Relaxed structures: CaScSb

One point defect at a time was put into CaScSb: Sc-on-Ca antisite; Sb interstitial; Xe interstitial. The perfect cell has 24 atoms. Its lattice was held, and the atoms relaxed.

A neutral Sc-on-Ca antisite in CaScSb (P4/nmm), 24-atom cell, relaxed in r2SCAN:
{"group": "I4mm", "cell": {"a": 8.91, "c": 16.433}, "sites": [["Ca", "2a", 0, 0, 0.6724], ["Ca", "4b", 0, 0.5, 0.1735], ["Ca", "8c", 0.2478, 0.2478, 0.3282], ["Sb", "2a", 0, 0, 0.3677], ["Sb", "2a", 0, 0, 0.8711], ["Sb", "4b", 0, 0.5, 0.3737], ["Sb", "8c", 0.2438, 0.2438, 0.1295], ["Sc", "2a", 0, 0, 0.1605], ["Sc", "8d", 0, 0.2484, 0.0002], ["Sc", "8d", 0, 0.2493, 0.5006]]}

A neutral Sc-on-Ca antisite in CaScSb (P4/nmm), 24-atom cell, relaxed in PBEsol:
{"group": "I4mm", "cell": {"a": 8.823, "c": 16.234}, "sites": [["Ca", "2a", 0, 0, 0.6728], ["Ca", "4b", 0, 0.5, 0.1742], ["Ca", "8c", 0.2478, 0.2478, 0.3274], ["Sb", "2a", 0, 0, 0.3681], ["Sb", "2a", 0, 0, 0.8717], ["Sb", "4b", 0, 0.5, 0.3748], ["Sb", "8c", 0.2434, 0.2434, 0.1285], ["Sc", "2a", 0, 0, 0.1616], ["Sc", "8d", 0, 0.2481, 0.0003], ["Sc", "8d", 0, 0.2485, 0.5008]]}

A neutral Sb interstitial in CaScSb (P4/nmm), 24-atom cell, relaxed in r2SCAN:
25
Lattice="0 8.91 0 -8.91 0 0 4.455 4.455 8.2166" pbc="T T T"
Sc -6.683 2.207 0.13
Sc -6.683 6.703 0.13
Sc -4.284 8.91 0.126
Sc -0.171 8.91 0.126
Sc -8.732 4.455 0.226
Sc -4.633 4.455 0.226
Sb -4.388 2.212 2.082
Sb -0.067 2.212 2.082
Sb -4.388 6.698 2.082
Sb -0.067 6.698 2.082
Ca -2.228 4.455 2.662
Ca -6.683 4.455 2.913
Ca -6.683 8.91 2.975
Ca -2.228 8.91 2.962
Ca -4.2 6.349 5.276
Ca -0.255 6.349 5.276
Ca -4.2 11.472 5.276
Ca -0.255 11.472 5.276
Sb -5.334 8.91 5.859
Sb 0.879 8.91 5.859
Sb 2.228 4.455 6.153
Sb -2.228 8.91 6.271
Sb -2.228 4.455 6.5
Sc 2.228 7.009 7.879
Sc 2.228 10.811 7.879

A neutral Sb interstitial in CaScSb (P4/nmm), 24-atom cell, relaxed in PBEsol:
25
Lattice="0 8.8228 0 -8.8228 0 0 4.4114 4.4114 8.1169" pbc="T T T"
Sc -4.241 8.823 0.124
Sc -0.17 8.823 0.124
Sc -6.617 2.213 0.151
Sc -8.668 4.411 0.237
Sc -4.566 4.411 0.237
Sc -6.617 6.609 0.151
Sb -4.327 2.175 2.045
Sb -0.085 2.175 2.045
Sb -4.327 6.648 2.045
Sb -0.085 6.648 2.045
Ca -2.206 4.411 2.642
Ca -6.617 4.411 2.884
Ca -6.617 8.823 2.93
Ca -2.206 8.823 2.955
Ca -4.143 6.265 5.191
Ca -0.268 6.265 5.191
Ca -4.143 11.381 5.191
Ca -0.268 11.381 5.191
Sb -5.261 8.823 5.769
Sb 0.85 8.823 5.769
Sb 2.206 4.411 6.092
Sb -2.206 8.823 6.203
Sb -2.206 4.411 6.489
Sc 2.206 6.947 7.769
Sc 2.206 10.698 7.769

A neutral Xe interstitial in CaScSb (P4/nmm), 24-atom cell, relaxed in r2SCAN:
{"group": "I-4m2", "cell": {"a": 8.91, "c": 16.433}, "sites": [["Ca", "8i", 0, 0.2196, 0.1639], ["Ca", "8i", 0, 0.2491, 0.6724], ["Sb", "8i", 0, 0.2334, 0.3836], ["Sb", "8i", 0, 0.2586, 0.8733], ["Sc", "2a", 0, 0, 0], ["Sc", "2b", 0, 0, 0.5], ["Sc", "4f", 0, 0.5, 0.002], ["Sc", "8g", 0.2465, 0.2465, 0], ["Xe", "2c", 0, 0.5, 0.25]]}

A neutral Xe interstitial in CaScSb (P4/nmm), 24-atom cell, relaxed in PBEsol:
{"group": "I-4m2", "cell": {"a": 8.823, "c": 16.234}, "sites": [["Ca", "8i", 0, 0.2186, 0.1645], ["Ca", "8i", 0, 0.2493, 0.6734], ["Sb", "8i", 0, 0.2335, 0.383], ["Sb", "8i", 0, 0.2598, 0.8747], ["Sc", "2a", 0, 0, 0], ["Sc", "2b", 0, 0, 0.5], ["Sc", "4f", 0, 0.5, 0.003], ["Sc", "8g", 0.247, 0.247, 0], ["Xe", "2c", 0, 0.5, 0.25]]}
